Relaxed structures: TiAu

The outermost plane of Au on both faces of a (100) film of TiAu was replaced by Cu, Ag or Pt. The film has 12 atoms in its cell. They relaxed, at the in-plane lattice that an earlier step gave it.

A (100) film of TiAu, about 14 Å thick, spin-polarized, relaxed in PBEsol:
12
Lattice="2.8659 0 0 0 4.9244 0 0 0 24.5053" pbc="T T F"
Au 1.433 3.356 6.468
Ti 0 0.868 6.576
Ti 0 3.991 8.727
Au 1.433 1.546 8.838
Ti 0 0.91 11.14
Au 1.433 3.344 11.065
Au 1.433 1.58 13.44
Ti 0 4.015 13.365
Au 1.433 3.379 15.667
Ti 0 0.933 15.778
Ti 0 4.056 17.93
Au 1.433 1.569 18.038

A (100) film of TiAu, about 14 Å thick, with Cu for the outermost Au, spin-polarized, relaxed in PBEsol:
12
Lattice="2.8659 0 0 0 4.9244 0 0 0 24.5706" pbc="T T F"
Ti 0 0.793 6.687
Cu 1.433 3.286 6.686
Ti 0 3.967 8.728
Au 1.433 1.563 8.872
Au 1.433 3.354 11.102
Ti 0 0.914 11.167
Ti 0 4.01 13.404
Au 1.433 1.571 13.468
Au 1.433 3.362 15.698
Ti 0 0.958 15.843
Cu 1.433 1.638 17.884
Ti 0 4.131 17.883

A (100) film of TiAu, about 14 Å thick, with Ag for the outermost Au, spin-polarized, relaxed in PBEsol:
12
Lattice="2.8659 0 0 0 4.9244 0 0 0 24.5706" pbc="T T F"
Ag 1.433 3.3 6.436
Ti 0 0.829 6.657
Ti 0 3.985 8.761
Au 1.433 1.558 8.864
Au 1.433 3.345 11.1
Ti 0 0.909 11.171
Ti 0 4.016 13.399
Au 1.433 1.579 13.47
Au 1.433 3.366 15.706
Ti 0 0.94 15.81
Ti 0 4.095 17.913
Ag 1.433 1.625 18.135

A (100) film of TiAu, about 14 Å thick, with Pt for the outermost Au, spin-polarized, relaxed in PBEsol:
12
Lattice="2.8659 0 0 0 4.9244 0 0 0 24.5706" pbc="T T F"
Ti 0 1.101 6.521
Pt 1.433 3.588 6.658
Au 1.433 1.545 8.846
Ti 0 3.963 8.772
Au 1.433 3.336 11.109
Ti 0 0.897 11.163
Ti 0 4.027 13.407
Au 1.433 1.588 13.462
Au 1.433 3.38 15.724
Ti 0 0.962 15.799
Pt 1.433 1.336 17.913
Ti 0 3.823 18.049
